Relaxed structures: TiVFeCo

One point defect at a time was put into TiVFeCo: V-on-Ti antisite; Co-on-V antisite; Fe vacancy. The perfect cell has 32 atoms. Its lattice was held, and the atoms relaxed.

A neutral V-on-Ti antisite in TiVFeCo (F-43m), 32-atom cell, spin-polarized, relaxed in r2SCAN (doubtful):
{"group": "F-43m", "cell": {"a": 11.732}, "sites": [["Co", "16e", 0.1246, 0.1246, 0.8754], ["Co", "16e", 0.1249, 0.1249, 0.3751], ["Fe", "16e", 0.1253, 0.1253, 0.1253], ["Fe", "16e", 0.1254, 0.1254, 0.6254], ["Ti", "4b", 0, 0, 0.5], ["Ti", "24g", 0.0002, 0.25, 0.25], ["V", "4a", 0, 0, 0], ["V", "4c", 0.25, 0.25, 0.25], ["V", "4d", 0.25, 0.25, 0.75], ["V", "24f", 0, 0, 0.2466]]}

A neutral V-on-Ti antisite in TiVFeCo (F-43m), 32-atom cell, spin-polarized, relaxed in PBEsol:
{"group": "F-43m", "cell": {"a": 11.548}, "sites": [["Co", "16e", 0.1244, 0.1244, 0.8756], ["Co", "16e", 0.1247, 0.1247, 0.3753], ["Fe", "16e", 0.123, 0.123, 0.123], ["Fe", "16e", 0.1254, 0.1254, 0.6254], ["Ti", "4b", 0, 0, 0.5], ["Ti", "24g", 0.0006, 0.25, 0.25], ["V", "4a", 0, 0, 0], ["V", "4c", 0.25, 0.25, 0.25], ["V", "4d", 0.25, 0.25, 0.75], ["V", "24f", 0, 0, 0.2479]]}

A neutral Co-on-V antisite in TiVFeCo (F-43m), 32-atom cell, spin-polarized, relaxed in r2SCAN (doubtful):
{"group": "F-43m", "cell": {"a": 11.732}, "sites": [["Co", "4d", 0.25, 0.25, 0.75], ["Co", "16e", 0.1237, 0.1237, 0.3763], ["Co", "16e", 0.1259, 0.1259, 0.8741], ["Fe", "16e", 0.122, 0.122, 0.122], ["Fe", "16e", 0.1254, 0.1254, 0.6254], ["Ti", "4a", 0, 0, 0], ["Ti", "4b", 0, 0, 0.5], ["Ti", "24g", 0.0014, 0.25, 0.25], ["V", "4c", 0.25, 0.25, 0.25], ["V", "24f", 0, 0, 0.2495]]}

A neutral Fe vacancy in TiVFeCo (F-43m), 32-atom cell, spin-polarized, relaxed in r2SCAN (doubtful):
{"group": "F-43m", "cell": {"a": 11.732}, "sites": [["Co", "4a", 0, 0, 0], ["Co", "4b", 0, 0, 0.5], ["Co", "24g", 0.0075, 0.25, 0.25], ["Fe", "4c", 0.25, 0.25, 0.25], ["Fe", "24f", 0, 0, 0.2552], ["Ti", "16e", 0.1225, 0.1225, 0.1225], ["Ti", "16e", 0.1336, 0.1336, 0.6336], ["V", "16e", 0.1225, 0.1225, 0.3775], ["V", "16e", 0.1279, 0.1279, 0.8721]]}

A neutral Fe vacancy in TiVFeCo (F-43m), 32-atom cell, spin-polarized, relaxed in PBEsol:
{"group": "F-43m", "cell": {"a": 11.548}, "sites": [["Co", "4a", 0, 0, 0], ["Co", "4b", 0, 0, 0.5], ["Co", "24g", 0.0082, 0.25, 0.25], ["Fe", "4c", 0.25, 0.25, 0.25], ["Fe", "24f", 0, 0, 0.2531], ["Ti", "16e", 0.124, 0.124, 0.124], ["Ti", "16e", 0.1343, 0.1343, 0.6343], ["V", "16e", 0.1219, 0.1219, 0.3781], ["V", "16e", 0.1255, 0.1255, 0.8745]]}
